Relaxed structures: Pd2Ni2GeSi3

Biaxial strain was applied to Pd2Ni2GeSi3 in the (001) plane. Positive strain is tensile. Indices refer to the conventional cell of the ordered crystal (Pm). The atoms and the rest of the lattice relaxed, so that the only stress is the imposed one.

Pd2Ni2GeSi3 (Pm), +1% biaxial strain in the (001) plane, relaxed in PBEsol (GPAW):
{"group": "Pm", "cell": {"a": 5.458, "b": 3.461, "c": 5.814, "beta": 90.06}, "sites": [["Ge", "1b", 0.829, 0.5, 0.4104], ["Ni", "1a", 0.0105, 0, 0.1854], ["Ni", "1b", 0.4913, 0.5, 0.6979], ["Pd", "1a", 0.5012, 0, 0.3114], ["Pd", "1b", 0.9905, 0.5, 0.8181], ["Si", "1a", 0.1875, 0, 0.5854], ["Si", "1a", 0.6723, 0, 0.9143], ["Si", "1b", 0.3177, 0.5, 0.0771]]}

Pd2Ni2GeSi3 (Pm), +2% biaxial strain in the (001) plane, relaxed in PBEsol (GPAW):
{"group": "Pm", "cell": {"a": 5.512, "b": 3.496, "c": 5.747, "beta": 90.14}, "sites": [["Ge", "1b", 0.8276, 0.5, 0.4076], ["Ni", "1a", 0.0107, 0, 0.186], ["Ni", "1b", 0.4919, 0.5, 0.698], ["Pd", "1a", 0.5008, 0, 0.3125], ["Pd", "1b", 0.9909, 0.5, 0.8187], ["Si", "1a", 0.1863, 0, 0.5866], ["Si", "1a", 0.6734, 0, 0.912], ["Si", "1b", 0.3185, 0.5, 0.0786]]}
